Relaxed structures: WIr2Al

In WIr2Al, every Al atom was replaced by Ti, Cu or Ag. Each began in the structure of WIr2Al, and the atoms and the lattice relaxed within its symmetry.

WIr2Al (P4/mmm), relaxed in PBEsol (our DFT code):
{"group": "P4/mmm", "cell": {"a": 2.826, "c": 7.03}, "sites": [["Al", "1a", 0, 0, 0], ["Ir", "2h", 0.5, 0.5, 0.2339], ["W", "1b", 0, 0, 0.5]]}

WIr2Al (P4/mmm), relaxed in PBE (GPAW):
{"group": "P4/mmm", "cell": {"a": 2.851, "c": 7.099}, "sites": [["Al", "1a", 0, 0, 0], ["Ir", "2h", 0.5, 0.5, 0.2341], ["W", "1b", 0, 0, 0.5]]}

WIr2Ti (P4/mmm), relaxed in PBE (GPAW):
{"group": "P4/mmm", "cell": {"a": 2.827, "c": 7.573}, "sites": [["Ir", "2h", 0.5, 0.5, 0.2506], ["Ti", "1a", 0, 0, 0], ["W", "1b", 0, 0, 0.5]]}

WIr2Ti (P4/mmm), relaxed in r2SCAN (our DFT code):
{"group": "P4/mmm", "cell": {"a": 2.815, "c": 7.516}, "sites": [["Ir", "2h", 0.5, 0.5, 0.2495], ["Ti", "1a", 0, 0, 0], ["W", "1b", 0, 0, 0.5]]}

WIr2Cu (P4/mmm), relaxed in PBE (GPAW):
{"group": "P4/mmm", "cell": {"a": 2.798, "c": 7.314}, "sites": [["Cu", "1a", 0, 0, 0], ["Ir", "2h", 0.5, 0.5, 0.2459], ["W", "1b", 0, 0, 0.5]]}

WIr2Cu (P4/mmm), relaxed in r2SCAN (our DFT code):
{"group": "P4/mmm", "cell": {"a": 2.786, "c": 7.2}, "sites": [["Cu", "1a", 0, 0, 0], ["Ir", "2h", 0.5, 0.5, 0.2434], ["W", "1b", 0, 0, 0.5]]}

WIr2Ag (P4/mmm), relaxed in PBE (GPAW):
{"group": "P4/mmm", "cell": {"a": 2.824, "c": 7.861}, "sites": [["Ag", "1a", 0, 0, 0], ["Ir", "2h", 0.5, 0.5, 0.2693], ["W", "1b", 0, 0, 0.5]]}

WIr2Ag (P4/mmm), relaxed in r2SCAN (our DFT code):
{"group": "P4/mmm", "cell": {"a": 2.811, "c": 7.792}, "sites": [["Ag", "1a", 0, 0, 0], ["Ir", "2h", 0.5, 0.5, 0.2694], ["W", "1b", 0, 0, 0.5]]}

WIr2Cu (P4/mmm), held on the lattice of WIr2Al, relaxed in PBEsol (our DFT code):
{"group": "P4/mmm", "cell": {"a": 2.826, "c": 7.03}, "sites": [["Cu", "1a", 0, 0, 0], ["Ir", "2h", 0.5, 0.5, 0.242], ["W", "1b", 0, 0, 0.5]]}

WIr2Cu (P4/mmm), held on the lattice of WIr2Al, relaxed in PBE (GPAW):
{"group": "P4/mmm", "cell": {"a": 2.851, "c": 7.099}, "sites": [["Cu", "1a", 0, 0, 0], ["Ir", "2h", 0.5, 0.5, 0.244], ["W", "1b", 0, 0, 0.5]]}

WIr2Cu (P4/mmm), held on the lattice of WIr2Al, relaxed in r2SCAN (our DFT code):
{"group": "P4/mmm", "cell": {"a": 2.836, "c": 7.032}, "sites": [["Cu", "1a", 0, 0, 0], ["Ir", "2h", 0.5, 0.5, 0.2424], ["W", "1b", 0, 0, 0.5]]}
